Relaxed structures: CuMoO4

Films of CuMoO4 with (100) faces were cut to different thicknesses. Each has the bulk's composition, and bare surfaces. The in-plane lattice was held at the bulk's, and all atoms relaxed.

The (100) surface of CuMoO4 (P-1), 4.6 Å film, spin-polarized, not the ground state, relaxed in r2SCAN:
12
Lattice="5.8736 0.0339 0 -0.1451 4.8557 0 0 0 17.3548" pbc="T T F"
O 1.21 4.624 6.257
Mo 1.174 1.408 6.674
O 2.659 2.158 7.301
O 5.61 1.741 7.637
O 4.046 4.391 7.705
Cu 2.794 3.506 8.598
Cu 4.374 0.948 8.757
O 3.123 0.063 9.65
O 1.558 2.713 9.718
O 4.509 2.296 10.054
Mo 0.121 3.012 10.681
O -0.06 4.652 11.098

The (100) surface of CuMoO4 (P-1), 4.6 Å film, spin-polarized, not the ground state, relaxed in PBEsol:
12
Lattice="5.87 0 0 -0.1729 4.8407 0 0 0 17.3548" pbc="T T F"
O 1.085 4.693 6.127
Mo 1.091 1.479 6.603
O 2.585 2.179 7.251
O 5.549 1.754 7.606
O 3.954 4.401 7.667
Cu 2.767 3.459 8.593
Cu 4.371 0.939 8.761
O 1.59 2.644 9.748
O 3.012 4.838 9.687
O 4.553 2.22 10.104
Mo 0.178 2.919 10.752
O 0.01 4.546 11.228

The (100) surface of CuMoO4 (P-1), 4.6 Å film, spin-polarized, not the ground state, relaxed in HSE06:
12
Lattice="5.9726 0.0157 0 -0.1626 4.8576 0 0 0 17.3548" pbc="T T F"
O 1.178 4.786 6.025
Mo 1.127 1.503 6.591
O 2.583 2.224 7.279
O 5.67 1.708 7.574
O 4.005 4.406 7.676
Cu 2.813 3.519 8.616
Cu 4.463 0.915 8.739
O 3.271 0.027 9.679
O 1.606 2.725 9.781
O 4.693 2.209 10.076
Mo 0.175 2.915 10.764
O -0.037 4.489 11.33

The (100) surface of CuMoO4 (P-1), 9.3 Å film, spin-polarized, not the ground state, relaxed in r2SCAN:
24
Lattice="5.8736 0.0339 0 -0.1451 4.8557 0 0 0 21.9941" pbc="T T F"
O 1.105 4.659 6.037
Mo 1.057 1.438 6.487
O 5.396 1.709 7.295
O 2.427 2.083 7.389
O 3.799 4.416 7.644
Cu 4.304 0.997 8.608
Cu 2.672 3.463 8.726
O 3.095 0.247 9.837
O 4.621 2.489 9.756
O 0.266 4.787 9.912
O 1.576 2.501 10.011
Mo -0.058 3.273 10.749
Mo 2.073 0.929 11.245
O 0.438 1.702 11.984
O 1.603 4.271 12.082
O 3.268 1.747 12.239
O 4.794 3.99 12.158
Cu 5.217 0.773 13.269
Cu 3.585 3.239 13.386
O 3.945 4.676 14.351
O 5.461 2.154 14.605
O 2.493 2.527 14.7
Mo 0.957 2.765 15.507
O 0.765 4.399 15.957

The (100) surface of CuMoO4 (P-1), 9.3 Å film, spin-polarized, not the ground state, relaxed in PBEsol:
24
Lattice="5.87 0 0 -0.1729 4.8407 0 0 0 21.9941" pbc="T T F"
O 1.12 4.802 5.855
Mo 1.065 1.554 6.429
O 5.409 1.685 7.254
O 2.413 2.122 7.408
O 3.747 4.374 7.653
Cu 4.333 0.983 8.609
Cu 2.669 3.435 8.764
O 3.111 0.2 9.844
O 4.632 2.457 9.759
O 0.282 4.78 9.907
O 1.583 2.489 10.025
Mo -0.062 3.276 10.782
Mo 2.052 0.901 11.212
O 0.406 1.688 11.969
O 1.534 4.237 12.087
O 3.228 1.72 12.236
O 4.748 3.977 12.15
Cu 5.19 0.742 13.23
Cu 3.526 3.194 13.385
O 3.939 4.643 14.341
O 5.447 2.055 14.586
O 2.451 2.492 14.74
Mo 0.924 2.623 15.565
O 0.697 4.216 16.139

The (100) surface of CuMoO4 (P-1), 13.9 Å film, spin-polarized, not the ground state, relaxed in r2SCAN:
36
Lattice="5.8736 0.0339 0 -0.1451 4.8557 0 0 0 26.6334" pbc="T T F"
O 1.075 4.651 6.043
Mo 1.04 1.435 6.479
O 5.385 1.727 7.292
O 2.42 2.078 7.369
O 3.787 4.417 7.628
Cu 4.288 1.006 8.593
Cu 2.639 3.462 8.701
O 3.06 0.248 9.786
O 4.577 2.495 9.774
O 0.211 4.775 9.879
O 1.522 2.494 9.985
Mo 5.761 3.328 10.769
Mo 2.045 0.94 11.191
O 0.408 1.682 11.962
O 1.594 4.252 11.992
O 3.25 1.732 12.192
O 4.761 4.027 12.184
Cu 5.206 0.776 13.255
Cu 3.402 3.243 13.379
O 5.358 2.287 14.442
O 3.702 4.847 14.45
O 0.995 4.588 14.641
O 2.327 2.302 14.671
Mo 0.69 3.044 15.443
Mo 2.847 0.691 15.865
O 1.212 1.491 16.649
O 5.548 3.77 16.848
O 2.378 4.066 16.755
O 4.031 1.524 16.86
Cu 0.096 0.523 17.933
Cu 4.32 3.013 18.04
O 4.676 4.457 19.005
O 0.315 1.906 19.264
O 3.223 2.291 19.342
Mo 1.694 2.55 20.155
O 1.515 4.189 20.591

The (100) surface of CuMoO4 (P-1), 13.9 Å film, spin-polarized, not the ground state, relaxed in PBEsol (doubtful):
36
Lattice="5.87 0 0 -0.1729 4.8407 0 0 0 26.6334" pbc="T T F"
O 1.205 4.782 5.925
Mo 1.114 1.528 6.488
O 5.439 1.659 7.282
O 2.474 2.19 7.405
O 3.762 4.383 7.679
Cu 4.38 0.985 8.644
Cu 2.672 3.446 8.77
O 3.125 0.176 9.806
O 4.644 2.444 9.802
O 0.28 4.766 9.897
O 1.6 2.483 10
Mo -0.062 3.293 10.828
Mo 2.065 0.91 11.194
O 0.455 1.677 11.968
O 1.596 4.201 12.02
O 3.276 1.689 12.199
O 4.781 3.982 12.192
Cu 5.207 0.753 13.257
Cu 3.374 3.202 13.377
O 5.304 2.267 14.434
O 3.626 4.814 14.441
O 0.942 4.595 14.613
O 2.256 2.279 14.665
Mo 0.646 3.046 15.44
Mo 2.772 0.663 15.805
O 1.11 1.472 16.633
O 2.257 4.03 16.736
O 3.936 1.512 16.831
O 5.456 3.78 16.827
Cu 0.039 0.51 17.863
Cu 4.2 2.971 17.989
O 4.645 4.413 18.954
O 0.236 1.766 19.228
O 3.142 2.297 19.351
Mo 1.596 2.428 20.146
O 1.333 4.015 20.708
